Relaxed structures: Sn3S5Se

In Sn3S5Se, every Sn atom was replaced by Ge, Zr, Mo or Hf. Each began in the structure of Sn3S5Se, and the atoms and the lattice relaxed within its symmetry.

Sn3S5Se (R3), relaxed in r2SCAN+rVV10 (VASP):
{"group": "R3", "cell": {"a": 6.389, "c": 18.044}, "sites": [["S", "3a", 0, 0, 0.0799], ["S", "3a", 0, 0, 0.7464], ["S", "9b", 0.0016, 0.3342, 0.9182], ["Se", "3a", 0, 0, 0.4217], ["Sn", "9b", 0.0033, 0.6699, 0.6658]]}

Sn3S5Se (R3), relaxed in rev-vdW-DF2 (VASP):
{"group": "R3", "cell": {"a": 6.436, "c": 17.743}, "sites": [["S", "3a", 0, 0, 0.0823], ["S", "3a", 0, 0, 0.7488], ["S", "9b", 0.0016, 0.3341, 0.9157], ["Se", "3a", 0, 0, 0.4244], ["Sn", "9b", 0.0035, 0.6701, 0.6658]]}

Zr3S5Se (R3), relaxed in r2SCAN+rVV10 (VASP):
{"group": "R3", "cell": {"a": 6.396, "c": 17.817}, "sites": [["S", "3a", 0, 0, 0.0796], ["S", "3a", 0, 0, 0.7463], ["S", "9b", 0.003, 0.336, 0.9185], ["Se", "3a", 0, 0, 0.4228], ["Zr", "9b", 0.0033, 0.6699, 0.6652]]}

Zr3S5Se (R3), relaxed in rev-vdW-DF2 (VASP):
{"group": "R3", "cell": {"a": 6.359, "c": 17.663}, "sites": [["S", "3a", 0, 0, 0.0814], ["S", "3a", 0, 0, 0.748], ["S", "9b", 0.003, 0.336, 0.9168], ["Se", "3a", 0, 0, 0.4247], ["Zr", "9b", 0, 0.6634, 0.3318]]}

Mo3S5Se (R3), relaxed in r2SCAN+rVV10 (VASP):
{"group": "R3", "cell": {"a": 5.717, "c": 18.206}, "sites": [["Mo", "9b", 0.0258, 0.7273, 0.3339], ["S", "3a", 0, 0, 0.2415], ["S", "3a", 0, 0, 0.9314], ["S", "9b", 0.0125, 0.3434, 0.7501], ["Se", "3a", 0, 0, 0.5751]]}

Mo3S5Se (R3), relaxed in rev-vdW-DF2 (VASP):
{"group": "R3", "cell": {"a": 5.657, "c": 18.162}, "sites": [["Mo", "9b", 0.0582, 0.7192, 0], ["S", "3a", 0, 0, 0.2426], ["S", "3a", 0, 0, 0.9119], ["S", "9b", 0.0201, 0.3518, 0.4188], ["Se", "3a", 0, 0, 0.589]]}

Hf3S5Se (R3), relaxed in r2SCAN+rVV10 (VASP):
{"group": "R3", "cell": {"a": 6.311, "c": 17.862}, "sites": [["Hf", "9b", 0.0033, 0.6699, 0.0014], ["S", "3a", 0, 0, 0.2544], ["S", "3a", 0, 0, 0.9211], ["S", "9b", 0.0004, 0.3309, 0.7475], ["Se", "3a", 0, 0, 0.578]]}

Hf3S5Se (R3), relaxed in rev-vdW-DF2 (VASP):
{"group": "R3", "cell": {"a": 6.291, "c": 17.727}, "sites": [["Hf", "9b", 0.0033, 0.6699, 0.0014], ["S", "3a", 0, 0, 0.2528], ["S", "3a", 0, 0, 0.9194], ["S", "9b", 0.0004, 0.3309, 0.7492], ["Se", "3a", 0, 0, 0.5761]]}

Mo3S5Se (R3), held on the lattice of Sn3S5Se, relaxed in r2SCAN+rVV10 (VASP):
{"group": "R3", "cell": {"a": 6.389, "c": 18.043}, "sites": [["Mo", "9b", 0.075, 0.6696, 0.665], ["S", "3a", 0, 0, 0.0898], ["S", "3a", 0, 0, 0.732], ["S", "9b", 0.0014, 0.3395, 0.5915], ["Se", "3a", 0, 0, 0.4087]]}

Mo3S5Se (R3), held on the lattice of Sn3S5Se, relaxed in rev-vdW-DF2 (VASP):
{"group": "R3", "cell": {"a": 6.436, "c": 17.743}, "sites": [["Mo", "9b", 0.0751, 0.6695, 0.6645], ["S", "3a", 0, 0, 0.0912], ["S", "3a", 0, 0, 0.7326], ["S", "9b", 0.0048, 0.3354, 0.9242], ["Se", "3a", 0, 0, 0.4099]]}
